Relaxed structures: Rb2PdCl6

Films of Rb2PdCl6 with (111) faces were cut to different thicknesses. Each has the bulk's composition, and bare surfaces. The in-plane lattice was held at the bulk's, and all atoms relaxed.

Rb2PdCl6 (Fm-3m), relaxed in PBEsol (GPAW):
{"group": "Fm-3m", "cell": {"a": 9.812}, "sites": [["Cl", "24e", 0, 0, 0.2363], ["Pd", "4a", 0, 0, 0], ["Rb", "8c", 0.25, 0.25, 0.25]]}

The (111) surface of Rb2PdCl6 (Fm-3m), 5.7 Å film, relaxed in PBEsol (GPAW):
9
Lattice="6.938 0 0 -3.469 6.0085 0 0 0 15.8422" pbc="T T F"
Cl 3.469 0.11 6.577
Cl 1.83 2.949 6.577
Cl 5.108 2.949 6.577
Rb 0 0 6.685
Pd 3.469 2.003 7.921
Rb 0 4.006 9.157
Cl 1.83 1.057 9.265
Cl 5.108 1.057 9.265
Cl 3.469 3.895 9.265

The (111) surface of Rb2PdCl6 (Fm-3m), 11.4 Å film, relaxed in PBEsol (GPAW):
18
Lattice="6.938 0 0 -3.469 6.0085 0 0 0 21.5266" pbc="T T F"
Cl 3.469 0.104 6.569
Cl 1.824 2.952 6.569
Cl 5.114 2.952 6.569
Rb 0 0 6.666
Pd 3.469 2.003 7.895
Cl 1.836 1.06 9.253
Cl 5.102 1.06 9.253
Cl 3.469 3.889 9.253
Rb 0 4.006 9.324
Rb 3.469 2.003 12.202
Cl 0 2.12 12.274
Cl -1.633 4.949 12.274
Cl 1.633 4.949 12.274
Pd 0 4.006 13.631
Rb 0 0 14.86
Cl -1.645 3.056 14.957
Cl 1.645 3.056 14.957
Cl 0 5.905 14.957

The (111) surface of Rb2PdCl6 (Fm-3m), 17.1 Å film, relaxed in PBEsol (GPAW):
27
Lattice="6.938 0 0 -3.469 6.0085 0 0 0 27.211" pbc="T T F"
Cl 3.469 0.104 6.555
Cl 1.824 2.952 6.555
Cl 5.114 2.952 6.555
Rb 0 0 6.651
Pd 3.469 2.003 7.88
Cl 1.836 1.06 9.238
Cl 5.102 1.06 9.238
Cl 3.469 3.889 9.238
Rb 0 4.006 9.316
Rb 3.469 2.003 12.176
Cl 0 2.114 12.265
Cl -1.638 4.952 12.265
Cl 1.638 4.952 12.265
Pd 0 4.006 13.606
Cl -1.638 3.06 14.946
Cl 1.638 3.06 14.946
Cl 0 5.897 14.946
Rb 0 0 15.035
Rb 0 4.006 17.895
Cl 1.633 0.943 17.973
Cl 5.305 0.943 17.973
Cl 3.469 4.123 17.973
Pd 0 0 19.331
Rb 3.469 2.003 20.56
Cl 0 1.899 20.656
Cl -1.824 5.059 20.656
Cl 1.824 5.059 20.656

The (111) surface of Rb2PdCl6 (Fm-3m), 22.7 Å film, relaxed in PBEsol (GPAW):
36
Lattice="6.938 0 0 -3.469 6.0085 0 0 0 32.8954" pbc="T T F"
Cl 3.469 0.104 6.543
Cl 1.824 2.952 6.543
Cl 5.114 2.952 6.543
Rb 0 0 6.639
Pd 3.469 2.003 7.868
Cl 1.836 1.06 9.226
Cl 5.102 1.06 9.226
Cl 3.469 3.889 9.226
Rb 0 4.006 9.304
Rb 3.469 2.003 12.164
Cl 0 2.114 12.251
Cl -1.638 4.952 12.251
Cl 1.638 4.952 12.251
Pd 0 4.006 13.592
Cl -1.638 3.06 14.933
Cl 1.638 3.06 14.933
Cl 0 5.898 14.933
Rb 0 0 15.027
Rb 0 4.006 17.869
Cl 1.638 0.946 17.963
Cl 5.3 0.946 17.963
Cl 3.469 4.117 17.963
Pd 0 0 19.304
Cl 0 1.892 20.644
Cl -1.831 5.063 20.644
Cl 1.831 5.063 20.644
Rb 3.469 2.003 20.731
Rb 0 0 23.591
Cl 3.469 0.117 23.67
Cl 1.836 2.946 23.67
Cl 5.102 2.946 23.67
Pd 3.469 2.003 25.027
Rb 0 4.006 26.256
Cl 1.824 1.053 26.353
Cl 5.114 1.053 26.353
Cl 3.469 3.902 26.353
